Relaxed structures: Sr2Cu2ZnO2S2

In Sr2Cu2ZnO2S2, every Zn atom was replaced by Mg or Cd. Each began in the structure of Sr2Cu2ZnO2S2, and the atoms and the lattice relaxed within its symmetry.

Sr2Cu2ZnO2S2 (I4/mmm), relaxed in AM05 (VASP):
{"group": "I4/mmm", "cell": {"a": 3.98, "c": 17.549}, "sites": [["Cu", "4d", 0, 0.5, 0.25], ["O", "4c", 0, 0.5, 0], ["S", "4e", 0, 0, 0.1744], ["Sr", "4e", 0, 0, 0.4071], ["Zn", "2a", 0, 0, 0]]}

Sr2Cu2ZnO2S2 (I4/mmm), relaxed in OFR2 (VASP):
{"group": "I4/mmm", "cell": {"a": 3.978, "c": 17.575}, "sites": [["Cu", "4d", 0, 0.5, 0.25], ["O", "4c", 0, 0.5, 0], ["S", "4e", 0, 0, 0.1735], ["Sr", "4e", 0, 0, 0.4074], ["Zn", "2a", 0, 0, 0]]}

Sr2Cu2MgO2S2 (I4/mmm), relaxed in PBEsol (Quantum ESPRESSO):
{"group": "I4/mmm", "cell": {"a": 3.977, "c": 17.273}, "sites": [["Cu", "4d", 0, 0.5, 0.25], ["Mg", "2a", 0, 0, 0], ["O", "4c", 0, 0.5, 0], ["S", "4e", 0, 0, 0.173], ["Sr", "4e", 0, 0, 0.4075]]}

Sr2Cu2MgO2S2 (I4/mmm), relaxed in AM05 (VASP):
{"group": "I4/mmm", "cell": {"a": 3.987, "c": 17.376}, "sites": [["Cu", "4d", 0, 0.5, 0.25], ["Mg", "2a", 0, 0, 0], ["O", "4c", 0, 0.5, 0], ["S", "4e", 0, 0, 0.1737], ["Sr", "4e", 0, 0, 0.4074]]}

Sr2Cu2MgO2S2 (I4/mmm), relaxed in OFR2 (VASP):
{"group": "I4/mmm", "cell": {"a": 3.982, "c": 17.396}, "sites": [["Cu", "4d", 0, 0.5, 0.25], ["Mg", "2a", 0, 0, 0], ["O", "4c", 0, 0.5, 0], ["S", "4e", 0, 0, 0.1726], ["Sr", "4e", 0, 0, 0.4076]]}

Sr2Cu2CdO2S2 (I4/mmm), unstable to distortion according to a learned potential, relaxed in PBEsol (Quantum ESPRESSO):
{"group": "I4/mmm", "cell": {"a": 4.21, "c": 16.855}, "sites": [["Cd", "2a", 0, 0, 0], ["Cu", "4d", 0, 0.5, 0.25], ["O", "4c", 0, 0.5, 0], ["S", "4e", 0, 0, 0.1792], ["Sr", "4e", 0, 0, 0.4053]]}

Sr2Cu2CdO2S2 (I4/mmm), unstable to distortion according to a learned potential, relaxed in AM05 (VASP):
{"group": "I4/mmm", "cell": {"a": 4.224, "c": 16.961}, "sites": [["Cd", "2a", 0, 0, 0], ["Cu", "4d", 0, 0.5, 0.25], ["O", "4c", 0, 0.5, 0], ["S", "4e", 0, 0, 0.18], ["Sr", "4e", 0, 0, 0.4052]]}

Sr2Cu2CdO2S2 (I4/mmm), unstable to distortion according to a learned potential, relaxed in OFR2 (VASP):
{"group": "I4/mmm", "cell": {"a": 4.225, "c": 16.935}, "sites": [["Cd", "2a", 0, 0, 0], ["Cu", "4d", 0, 0.5, 0.25], ["O", "4c", 0, 0.5, 0], ["S", "4e", 0, 0, 0.179], ["Sr", "4e", 0, 0, 0.4054]]}

Sr2Cu2CdO2S2 (I4/mmm), held on the lattice of Sr2Cu2ZnO2S2, relaxed in r2SCAN (our DFT code):
{"group": "I4/mmm", "cell": {"a": 3.991, "c": 17.771}, "sites": [["Cd", "2a", 0, 0, 0], ["Cu", "4d", 0, 0.5, 0.25], ["O", "4c", 0, 0.5, 0], ["S", "4e", 0, 0, 0.175], ["Sr", "4e", 0, 0, 0.4068]]}

Sr2Cu2CdO2S2 (I4/mmm), held on the lattice of Sr2Cu2ZnO2S2, relaxed in PBEsol (Quantum ESPRESSO):
{"group": "I4/mmm", "cell": {"a": 3.969, "c": 17.422}, "sites": [["Cd", "2a", 0, 0, 0], ["Cu", "4d", 0, 0.5, 0.25], ["O", "4c", 0, 0.5, 0], ["S", "4e", 0, 0, 0.1748], ["Sr", "4e", 0, 0, 0.4055]]}

Sr2Cu2CdO2S2 (I4/mmm), held on the lattice of Sr2Cu2ZnO2S2, relaxed in AM05 (VASP):
{"group": "I4/mmm", "cell": {"a": 3.98, "c": 17.549}, "sites": [["Cd", "2a", 0, 0, 0], ["Cu", "4d", 0, 0.5, 0.25], ["O", "4c", 0, 0.5, 0], ["S", "4e", 0, 0, 0.1756], ["Sr", "4e", 0, 0, 0.4055]]}

Sr2Cu2CdO2S2 (I4/mmm), held on the lattice of Sr2Cu2ZnO2S2, relaxed in OFR2 (VASP):
{"group": "I4/mmm", "cell": {"a": 3.978, "c": 17.574}, "sites": [["Cd", "2a", 0, 0, 0], ["Cu", "4d", 0, 0.5, 0.25], ["O", "4c", 0, 0.5, 0], ["S", "4e", 0, 0, 0.1746], ["Sr", "4e", 0, 0, 0.4058]]}
